Crystal record: KCuH2O2 (Pm)

KCuH2O2 was built from NaAgH2O2 (Pm; itself made from NaOH by substitution) by replacing Na by K, then replacing Ag by Cu.

How was it computed?
We optimised the atoms and lattice with plane-wave PBEsol in Quantum ESPRESSO, keeping the symmetry. We then ran G0W0@PBE (ABINIT) and r2SCAN (VASP) on the result. For comparison we relaxed it with the machine-learned potential SevenNet-0.

Computing times, on virtual CPUs of a shared server
Method | k-points | One run
PBEsol (Quantum ESPRESSO) | 8×6×4 | 2.3 min on 1 CPU
r2SCAN (VASP) | 8×6×4 | not given
HSE06 (VASP) | 5×3×2 | not given
G0W0@PBE (ABINIT) | 4×3×2 | not given
SevenNet-0 | n/a | under 1 s on 1 CPU
One run is the wall time to compute the 6-atom cell from scratch, at fixed geometry with those k-points, plus any analysis of its bands, orbitals and charges, which differs between methods.

A machine-learned potential finds that this structure, once disturbed, distorts and gains at least 101 meV per atom. The G0W0@PBE gap is rough, as its k-mesh is coarse.

Where are the atoms?
The crystal is monoclinic, Pm (No. 6), with a = 3.144 Å, b = 3.722 Å, c = 6.090 Å, β = 103.0°. Its sites are H 1a (0.352, 0, 0.307), 1b (0.498, 1/2, 0.593); O 1b (0.817, 1/2, 0.660), 1a (0.029, 0, 0.250); K 1a (0.363, 0, 0.859); Cu 1b (0.941, 1/2, 0.331). Cu has 3 O at 1.96 to 2.13 Å.

What does the calculation predict?
Property | Method and value
Band gap (eV) | PBEsol gives 0.58, G0W0@PBE gives 1.80, r2SCAN gives 0.83
Formation energy (eV/atom) | PBEsol gives −0.931, SevenNet-0 gives −0.943
Volume per atom (Å³) | PBEsol gives 11.57, SevenNet-0 gives 12.82
Bulk modulus (GPa) | SevenNet-0 gives 22
Harmonic-mean electron mass (m_e) | PBEsol gives 0.622, r2SCAN gives 0.619

In PBEsol the gap is indirect; the valence edge is mainly Cu d.

What is known of its stability?
At 0 K, SevenNet-0 finds it unstable, with imaginary vibration in a supercell of 24 atoms (down to 50i cm⁻¹).